Relaxed structures: PuO2

One point defect at a time was put into PuO2: O vacancy; O interstitial. The perfect cell has 24 atoms. In each cell the atoms and the lattice relaxed.

PuO2 (Fm-3m), spin-polarized, relaxed in PBEsol (our DFT code):
{"group": "Fm-3m", "cell": {"a": 5.315}, "sites": [["O", "8c", 0.25, 0.25, 0.25], ["Pu", "4a", 0, 0, 0]]}

PuO2 (Fm-3m), spin-polarized, relaxed in r2SCAN (VASP):
{"group": "Fm-3m", "cell": {"a": 5.37}, "sites": [["O", "8c", 0.25, 0.25, 0.25], ["Pu", "4a", 0, 0, 0]]}

A neutral O vacancy in PuO2 (Fm-3m), 24-atom cell, spin-polarized, relaxed in PBEsol (our DFT code):
{"group": "F-43m", "cell": {"a": 10.662}, "sites": [["O", "4b", 0, 0, 0.5], ["O", "4c", 0.25, 0.25, 0.25], ["O", "4d", 0.25, 0.25, 0.75], ["O", "24f", 0, 0, 0.2383], ["O", "24g", 0.0012, 0.25, 0.25], ["Pu", "16e", 0.1257, 0.1257, 0.6257], ["Pu", "16e", 0.1282, 0.1282, 0.1282]]}

A neutral O vacancy in PuO2 (Fm-3m), 24-atom cell, spin-polarized, relaxed in r2SCAN (VASP):
{"group": "F-43m", "cell": {"a": 10.835}, "sites": [["O", "4b", 0, 0, 0.5], ["O", "4c", 0.25, 0.25, 0.25], ["O", "4d", 0.25, 0.25, 0.75], ["O", "24f", 0, 0, 0.2332], ["O", "24g", 0.0029, 0.25, 0.25], ["Pu", "16e", 0.1261, 0.1261, 0.6261], ["Pu", "16e", 0.1293, 0.1293, 0.1293]]}

A neutral O interstitial in PuO2 (Fm-3m), 24-atom cell, spin-polarized, relaxed in PBEsol (our DFT code):
{"group": "Fm-3m", "cell": {"a": 10.621}, "sites": [["O", "4b", 0, 0, 0.5], ["O", "32f", 0.125, 0.125, 0.125], ["O", "32f", 0.1311, 0.1311, 0.3689], ["Pu", "8c", 0.25, 0.25, 0.25], ["Pu", "24e", 0, 0, 0.2546]]}

A neutral O interstitial in PuO2 (Fm-3m), 24-atom cell, spin-polarized, relaxed in r2SCAN (VASP):
{"group": "Fm-3m", "cell": {"a": 10.729}, "sites": [["O", "4b", 0, 0, 0.5], ["O", "32f", 0.1254, 0.1254, 0.1254], ["O", "32f", 0.1318, 0.1318, 0.3682], ["Pu", "8c", 0.25, 0.25, 0.25], ["Pu", "24e", 0, 0, 0.256]]}
